Orthorhombic WSi3C4 from first principles

The starting structure is that of SiC (F-43m), with 1/4 of the Si replaced by W in one ordered arrangement.

Structure relaxed by r2SCAN in our DFT code. Relaxed separately: the hybrid HSE06 (our DFT code), PBEsol (our DFT code) and the machine-learned potential MACE-MPA-0.

Computing times, on virtual CPUs of a shared AMD EPYC server
Method | k-points | One run
r2SCAN (our DFT code) | 12×7×7 | 73 s on 1 CPU
PBEsol (our DFT code) | 12×7×7 | 36 s on 1 CPU
MGGAC (VASP) | 12×7×7 | not given
rSCAN (VASP) | 12×7×7 | not given
HSE12s (our DFT code) | 10×6×6 | 1.9 min on 2 CPUs
HSE06 (our DFT code) | 10×6×6 | 2.1 min on 2 CPUs
MACE-MPA-0 | n/a | under 1 s on 1 CPU
One run is the wall time to compute the 8-atom cell from scratch, at fixed geometry with those k-points, plus any analysis of its bands, orbitals and charges, which differs between methods.

The formation energy's elemental references include diamond-cubic C. HSE06 tends to make a metal's bands too wide and its moments too large, so a GGA is often nearer to measurement. The density of states is a broadened average over interpolated bands, and can be 20% or more from the value at the Fermi level itself.

Property | Method and value
Formation energy (eV/atom) | r2SCAN gives 0.116, HSE06 gives 0.201, PBEsol gives 0.174, MACE-MPA-0 gives 0.063
Volume per atom (Å³) | r2SCAN gives 11.12, HSE06 gives 11.03, PBEsol gives 11.08, MACE-MPA-0 gives 11.24
Bulk modulus (GPa) | HSE06 gives 228, PBEsol gives 216, MACE-MPA-0 gives 197
Density of states at E_F (states/eV per atom) | r2SCAN gives 0.27, HSE06 gives 0.13, PBEsol gives 0.43
Shear modulus (GPa) | HSE06 gives 129, PBEsol gives 106, MACE-MPA-0 gives 100
Debye temperature from elasticity (K) | HSE06 gives 691, PBEsol gives 631, MACE-MPA-0 gives 612

It has no band gap in r2SCAN. It has none in HSE12s or HSE06 either.

At 0 K, r2SCAN finds no imaginary vibration at the zone centre. In r2SCAN it is unstable against its elements.

The crystal is orthorhombic (Amm2). Its primitive cell in POSCAR format:
WSi3C4
1.0
-3.0691 0 0
0 -3.1739 4.565
0 3.1739 4.565
C Si W
4 3 1
Direct
0 0.9944 0.9944
0.5 0.0249 0.4836
0.5 0.4836 0.0249
0 0.4894 0.4894
0 0.6171 0.1279
0 0.1279 0.6171
0.5 0.1203 0.1203
0.5 0.6424 0.6424